Relaxed structures: In4Ga3AlSb8

In In4Ga3AlSb8, one Ga atom in 6 (site 1 of 3) was replaced by Si, Zn or Hg. All runs used one cell of 32 atoms, in which the atoms and the lattice relaxed.

Si substituting for Ga (site 1 of 3) in In4Ga3AlSb8 (Pm), 1 in 6, relaxed in r2SCAN:
32
Lattice="0 -9.0509 0 -7.7489 -4.5254 0.0208 0.0394 4.5254 -14.6283" pbc="T T T"
In -6.388 -2.263 -14.59
Sb -2.684 -4.516 -11.932
Sb -2.684 -0.01 -11.932
Sb -6.282 -6.788 -11.798
Sb -6.304 -2.263 -11.767
In -1.275 2.263 -11.057
In -1.236 -2.263 -11.043
Ga -5.147 -4.529 -10.906
Ga -5.147 0.003 -10.906
Sb -5.251 -9.076 -8.205
Sb -1.178 -6.788 -8.231
Sb -5.251 -4.5 -8.205
Sb -1.108 -2.263 -8.187
Si -6.347 -6.788 -7.352
In -2.543 -4.54 -7.292
Ga -6.438 -2.263 -7.294
In -2.543 0.015 -7.292
Sb -6.364 -6.788 -4.678
Sb -6.376 -11.314 -4.607
Sb -2.631 -9.045 -4.501
Sb -2.631 -4.531 -4.501
Al -5.165 -9.059 -3.739
Al -5.165 -4.517 -3.739
In -1.262 -6.788 -3.552
In -1.27 -2.263 -3.583
Sb -5.124 -9.035 -1.045
Sb -5.124 -4.541 -1.045
Sb -1.397 -2.263 -0.753
Sb -1.392 -6.788 -0.734
In -6.409 -11.314 0.001
Ga -2.658 -9.047 -0.006
Ga -2.658 -4.529 -0.006

Si substituting for Ga (site 1 of 3) in In4Ga3AlSb8 (Pm), 1 in 6, relaxed in PBEsol:
32
Lattice="0 -9.0135 0 -7.713 -4.5068 0.0198 0.0378 4.5068 -14.5269" pbc="T T T"
In -6.352 -2.253 -14.481
Sb -2.68 -4.496 -11.853
Sb -2.68 -0.011 -11.853
Sb -6.251 -6.76 -11.715
Sb -6.27 -2.253 -11.673
In -1.233 -2.253 -10.98
In -1.273 2.253 -11.004
Ga -5.126 -4.514 -10.819
Ga -5.126 0.007 -10.819
Sb -1.179 -6.76 -8.191
Sb -5.226 -9.037 -8.134
Sb -5.226 -4.484 -8.134
Sb -1.109 -2.253 -8.14
Si -6.322 -6.76 -7.308
In -2.526 -4.523 -7.24
Ga -6.42 -2.253 -7.246
In -2.526 0.016 -7.24
Sb -6.337 -6.76 -4.653
Sb -6.355 -11.267 -4.576
Sb -2.611 -9.008 -4.462
Sb -2.611 -4.512 -4.462
Al -5.145 -9.022 -3.728
Al -5.145 -4.499 -3.728
In -1.256 -2.253 -3.552
In -1.256 -6.76 -3.516
Sb -5.103 -8.995 -1.044
Sb -5.103 -4.525 -1.044
Sb -1.381 -6.76 -0.713
Sb -1.384 -2.253 -0.734
In -6.37 -11.267 -0.002
Ga -2.648 -9.011 -0.015
Ga -2.648 -4.51 -0.015

Zn substituting for Ga (site 1 of 3) in In4Ga3AlSb8 (Pm), 1 in 6, relaxed in r2SCAN:
32
Lattice="0 -8.9107 0 -7.7507 -4.4554 -0.001 -0.0018 4.4554 -14.7638" pbc="T T T"
Ga -2.652 -4.455 -14.753
In -6.43 -2.228 -14.756
Ga -2.652 -0.001 -14.753
In -6.434 -6.683 -14.723
Sb -2.721 -4.455 -12.071
Sb -2.721 -0.001 -12.071
Sb -6.354 -6.683 -11.912
Sb -6.357 -2.228 -11.94
In -1.308 -2.228 -11.07
In -1.296 2.228 -11.08
Ga -5.174 -4.441 -11.001
Ga -5.174 -0.014 -11.001
Sb -5.278 -8.881 -8.341
Sb -1.183 -6.683 -8.265
Sb -5.278 -4.485 -8.341
Sb -1.128 -2.228 -8.279
In -2.623 -4.418 -7.408
Ga -6.389 -2.228 -7.418
In -2.623 -0.037 -7.408
Zn -6.408 -6.683 -7.347
Sb -6.36 -11.138 -4.697
Sb -6.363 -6.683 -4.691
Sb -2.664 -8.92 -4.598
Sb -2.664 -4.446 -4.598
Al -5.177 -8.896 -3.738
In -1.262 -6.683 -3.66
Al -5.177 -4.47 -3.738
In -1.237 -2.228 -3.636
Sb -5.096 -8.92 -1.048
Sb -5.096 -4.446 -1.048
Sb -1.38 -6.683 -0.817
Sb -1.386 -2.228 -0.805

Zn substituting for Ga (site 1 of 3) in In4Ga3AlSb8 (Pm), 1 in 6, relaxed in PBEsol:
32
Lattice="0 -8.8683 0 -7.7088 -4.4342 -0.0019 -0.0036 4.4342 -14.6788" pbc="T T T"
Ga -2.636 -4.433 -14.669
In -6.393 -2.217 -14.672
Ga -2.636 -0.001 -14.669
In -6.399 -6.651 -14.637
Sb -2.708 -4.434 -12
Sb -2.708 0 -12
Sb -6.321 -2.217 -11.871
Sb -6.319 -6.651 -11.841
In -1.302 -2.217 -11.009
In -1.289 2.217 -11.017
Ga -5.148 -4.42 -10.934
Ga -5.148 -0.014 -10.934
Sb -5.257 -8.832 -8.286
Sb -5.257 -4.47 -8.286
Sb -1.181 -6.651 -8.215
Sb -1.113 -2.217 -8.231
In -2.612 -4.393 -7.371
Ga -6.356 -2.217 -7.377
In -2.612 -0.041 -7.371
Zn -6.373 -6.651 -7.306
Sb -6.329 -11.085 -4.674
Sb -6.334 -6.651 -4.674
Sb -2.648 -8.879 -4.574
Sb -2.648 -4.424 -4.574
Al -5.154 -8.853 -3.72
Al -5.154 -4.449 -3.72
In -1.255 -6.651 -3.639
In -1.231 -2.217 -3.611
Sb -5.068 -8.879 -1.043
Sb -5.068 -4.424 -1.043
Sb -1.369 -6.651 -0.812
Sb -1.375 -2.217 -0.797

Hg substituting for Ga (site 1 of 3) in In4Ga3AlSb8 (Pm), 1 in 6, relaxed in r2SCAN:
32
Lattice="0 -8.9778 0 -7.7435 -4.4889 -0.0046 -0.0088 4.4889 -14.8475" pbc="T T T"
In -6.436 -6.733 -14.782
Ga -2.647 -4.491 -14.842
Ga -2.647 0.002 -14.842
Sb -2.714 -4.496 -12.159
Sb -2.714 0.007 -12.159
Sb -6.365 -2.244 -12.059
Sb -6.349 -6.733 -11.962
In -1.333 -2.244 -11.178
In -1.303 2.244 -11.159
Ga -5.173 -4.451 -11.111
Ga -5.173 -0.038 -11.111
Sb -5.241 -9.032 -8.449
Sb -5.241 -4.434 -8.449
Sb -1.236 -2.244 -8.384
Sb -1.185 -6.733 -8.329
Ga -6.391 -2.244 -7.454
In -2.612 -4.479 -7.433
In -2.612 -0.01 -7.433
Hg -6.382 -6.733 -7.324
Sb -6.354 -11.222 -4.726
Sb -2.659 -8.976 -4.621
Sb -6.354 -6.733 -4.557
Sb -2.659 -4.49 -4.621
Al -5.164 -8.992 -3.727
In -1.263 -6.733 -3.668
Al -5.164 -4.475 -3.727
In -1.285 -2.244 -3.642
Sb -5.091 -9.004 -1.037
Sb -5.091 -4.462 -1.037
Sb -1.38 -6.733 -0.817
Sb -1.397 -2.244 -0.812
In -6.42 -6.733 -0.036

Hg substituting for Ga (site 1 of 3) in In4Ga3AlSb8 (Pm), 1 in 6, relaxed in PBEsol:
32
Lattice="0 -8.9372 0 -7.7034 -4.4686 -0.0046 -0.0088 4.4686 -14.7663" pbc="T T T"
Ga -2.629 -4.469 -14.762
Ga -2.629 0.001 -14.762
In -6.402 -6.703 -14.696
Sb -2.699 -4.478 -12.09
Sb -2.699 0.009 -12.09
Sb -6.33 -2.234 -11.997
Sb -6.315 -6.703 -11.89
In -1.327 -2.234 -11.119
In -1.293 2.234 -11.098
Ga -5.147 -4.431 -11.048
Ga -5.147 -0.038 -11.048
Sb -5.22 -8.986 -8.397
Sb -5.22 -4.42 -8.397
Sb -1.181 -6.703 -8.283
Sb -1.22 -2.234 -8.337
In -2.601 -4.455 -7.398
Ga -6.359 -2.234 -7.412
In -2.601 -0.014 -7.398
Hg -6.348 -6.703 -7.291
Sb -6.324 -11.172 -4.701
Sb -2.644 -8.935 -4.597
Sb -2.644 -4.471 -4.597
Sb -6.325 -6.703 -4.54
Al -5.143 -8.952 -3.707
Al -5.143 -4.454 -3.707
In -1.255 -6.703 -3.646
In -1.28 -2.234 -3.622
Sb -5.064 -8.966 -1.029
Sb -5.064 -4.44 -1.029
Sb -1.369 -6.703 -0.811
Sb -1.389 -2.234 -0.808
In -6.385 -6.703 -0.042
